Relaxed structures: ZnGeN2

A uniaxial stress strained ZnGeN2 along [010]. Positive strain is tensile. The atoms and the rest of the lattice relaxed, so that the only stress is the imposed one.

ZnGeN2 (Pna21), relaxed in PBE (VASP):
{"group": "Pna2_1", "cell": {"a": 5.511, "b": 6.496, "c": 5.249}, "sites": [["Ge", "4a", 0.0764, 0.1255, 0.0002], ["N", "4a", 0.066, 0.1101, 0.3589], ["N", "4a", 0.0981, 0.6402, 0.3924], ["Zn", "4a", 0.0843, 0.6247, 0.9996]]}

ZnGeN2 (Pna21), -1.5% uniaxial strain along [010], relaxed in PBE (VASP):
{"group": "Pna2_1", "cell": {"a": 5.538, "b": 6.398, "c": 5.262}, "sites": [["Ge", "4a", 0.0766, 0.1256, 0.0006], ["N", "4a", 0.0677, 0.1109, 0.3583], ["N", "4a", 0.1001, 0.6395, 0.3917], ["Zn", "4a", 0.0854, 0.6245, 0.0004]]}

ZnGeN2 (Pna21), +1.5% uniaxial strain along [010], relaxed in PBE (VASP):
{"group": "Pna2_1", "cell": {"a": 5.484, "b": 6.593, "c": 5.236}, "sites": [["Ge", "4a", 0.0762, 0.1254, 0.9997], ["N", "4a", 0.0641, 0.1094, 0.3594], ["N", "4a", 0.0961, 0.6408, 0.393], ["Zn", "4a", 0.0834, 0.6249, 0.9988]]}

ZnGeN2 (Pna21), +3% uniaxial strain along [010], relaxed in PBE (VASP):
{"group": "Pna2_1", "cell": {"a": 5.457, "b": 6.69, "c": 5.222}, "sites": [["Ge", "4a", 0.076, 0.1253, 0.9993], ["N", "4a", 0.0621, 0.1087, 0.3599], ["N", "4a", 0.0942, 0.6415, 0.3936], ["Zn", "4a", 0.083, 0.625, 0.9982]]}

ZnGeN2 (Pna21), +3% uniaxial strain along [010], other dimensions held, relaxed in PBE (VASP):
{"group": "Pna2_1", "cell": {"a": 5.511, "b": 6.69, "c": 5.249}, "sites": [["Ge", "4a", 0.0758, 0.1254, 0.9993], ["N", "4a", 0.0628, 0.1086, 0.3596], ["N", "4a", 0.0959, 0.6416, 0.3938], ["Zn", "4a", 0.0838, 0.625, 0.9982]]}
